Cubic BaCuIn3 from first principles

BaCuIn3 was derived from BaRuIn3 (Pm-3m) by replacing Ru by Cu.

How was it computed?
The geometry is from r2SCAN (500 eV cutoff) under symmetry constraints. Values from the hybrid HSE06 follow a separate relaxation.

Computing times, on virtual CPUs of a shared AMD EPYC server
Method | k-points | One run
r2SCAN | 7×7×7 | 29 s on 1 CPU
r2SCAN (second run) | 7×7×7 | 15 s on 1 CPU
HSE06 | 6×6×6 | 29 s on 4 CPUs
One run is the wall time to compute the 5-atom cell from scratch, at fixed geometry with those k-points, plus any analysis of its bands, orbitals and charges, which differs between methods.

A machine-learned potential finds that this structure, once disturbed, distorts and gains at least 85 meV per atom. The plasma energy is the unscreened one, from the bands' slopes on the Fermi surface, which was sampled on a fine grid of its own, and not on the k-mesh. It is not the plasmon's energy, which is shifted by transitions between bands. Among metals that have been measured, Drude fits to optical data mostly come within 10% of such values for simple and noble metals. They are up to about 40% lower for transition metals and their compounds, and lower still for strongly correlated ones. The product ρλ of resistivity and mean free path follows from the Fermi surface alone, which was sampled on a fine grid of its own, and not on the k-mesh. It assumes one mean free path λ for all electrons, and gives neither ρ nor λ by itself. The smaller it is, the less resistivity a thin film's or wire's surfaces add. As a guide to real films it is rough: among metals that have been measured, fits to resistivity against thickness match it for some, and are larger for most, at times tenfold. HSE06 tends to make a metal's bands too wide and its moments too large, so a GGA is often nearer to measurement.

What does the calculation predict?
Property | Method and value
Formation energy (eV/atom) | r2SCAN gives −0.215, HSE06 gives −0.185
Volume per atom (Å³) | r2SCAN gives 27.91, HSE06 gives 28.40
Drude plasma energy (mean over directions), in eV | r2SCAN gives 6.14
Resistivity times mean free path, ρλ (mean over directions), in 10⁻¹⁶ Ω m² | r2SCAN gives 10.8

It has no band gap in r2SCAN. It has none in HSE06 either.

What is known of its stability?
At 0 K, PBEsol in a DFT program finds it unstable, with imaginary vibration at the zone centre (down to 50i cm⁻¹).

Where are the atoms?
{"space_group": "Pm-3m (No. 221)", "abc_angstrom": [5.187, 5.187, 5.187], "angles": [90, 90, 90], "sites": [["Cu", "1b", 0.5, 0.5, 0.5], ["In", "3c", 0, 0.5, 0.5], ["Ba", "1a", 0, 0, 0]]}